Relaxed structures: VO2

In VO2, every V atom was replaced by Ti, Nb or Sn. Each began in the structure of VO2, and the atoms and the lattice relaxed within its symmetry.

TiO2 (Pnma), relaxed in PBEsol (VASP):
{"group": "Pnma", "cell": {"a": 5.986, "b": 3.77, "c": 8.882}, "sites": [["O", "4c", 0.0021, 0.75, 0.9149], ["O", "4c", 0.2484, 0.75, 0.2502], ["Ti", "4c", 0.001, 0.25, 0.8634]]}

NbO2 (Imma), unstable to distortion according to a learned potential, relaxed in PBEsol (VASP):
{"group": "Imma", "cell": {"a": 4.121, "b": 6.792, "c": 7.323}, "sites": [["Nb", "4e", 0, 0.25, 0.6162], ["O", "4b", 0, 0, 0.5], ["O", "4e", 0, 0.25, 0.8884]]}

NbO2 (Pnma), held on the lattice of VO2, relaxed in PBEsol (VASP):
{"group": "Pnma", "cell": {"a": 5.872, "b": 3.797, "c": 8.386}, "sites": [["Nb", "4c", 0.0225, 0.25, 0.8746], ["O", "4c", 0.0835, 0.25, 0.1208], ["O", "4c", 0.1791, 0.75, 0.3219]]}
